Relaxed structures: TiTaAl4

In TiTaAl4, one Al atom in 24 (site 2 of 4) was replaced by Zn, Ga or Pb. All runs used one cell of 36 atoms, in which the atoms and the lattice relaxed.

Zn substituting for Al (site 2 of 4) in TiTaAl4 (Amm2), 1 in 24, relaxed in PBEsol (VASP):
{"group": "Imm2", "cell": {"a": 7.953, "b": 11.651, "c": 12.143}, "sites": [["Al", "2a", 0, 0, 0.578], ["Al", "2a", 0, 0, 0.9248], ["Al", "2b", 0, 0.5, 0.0788], ["Al", "2b", 0, 0.5, 0.4243], ["Al", "2b", 0, 0.5, 0.7484], ["Al", "4c", 0.2487, 0, 0.7488], ["Al", "4d", 0, 0.1651, 0.4238], ["Al", "4d", 0, 0.1652, 0.0788], ["Al", "4d", 0, 0.1683, 0.7486], ["Al", "4d", 0, 0.333, 0.9255], ["Al", "4d", 0, 0.3331, 0.5777], ["Al", "4d", 0, 0.334, 0.2482], ["Al", "8e", 0.2467, 0.1648, 0.2487], ["Ta", "4c", 0.248, 0.5, 0.9068], ["Ta", "8e", 0.2494, 0.3329, 0.4052], ["Ti", "4c", 0.2481, 0.5, 0.5932], ["Ti", "8e", 0.2499, 0.333, 0.095], ["Zn", "2a", 0, 0, 0.2472]]}

Pb substituting for Al (site 2 of 4) in TiTaAl4 (Amm2), 1 in 24, relaxed in PBEsol (VASP):
{"group": "Imm2", "cell": {"a": 8.017, "b": 11.713, "c": 12.232}, "sites": [["Al", "2a", 0, 0, 0.2483], ["Al", "2a", 0, 0, 0.5799], ["Al", "2a", 0, 0, 0.9233], ["Al", "2b", 0, 0.5, 0.0776], ["Al", "2b", 0, 0.5, 0.4252], ["Al", "4c", 0.2466, 0, 0.749], ["Al", "4d", 0, 0.1669, 0.4248], ["Al", "4d", 0, 0.167, 0.0776], ["Al", "4d", 0, 0.1703, 0.7485], ["Al", "4d", 0, 0.3292, 0.5722], ["Al", "4d", 0, 0.3315, 0.9299], ["Al", "4d", 0, 0.3378, 0.2492], ["Al", "8e", 0.2381, 0.1704, 0.2492], ["Pb", "2b", 0, 0.5, 0.7456], ["Ta", "4c", 0.2432, 0, 0.4083], ["Ta", "8e", 0.2484, 0.1663, 0.9053], ["Ti", "4c", 0.2433, 0, 0.0917], ["Ti", "8e", 0.2493, 0.1659, 0.595]]}
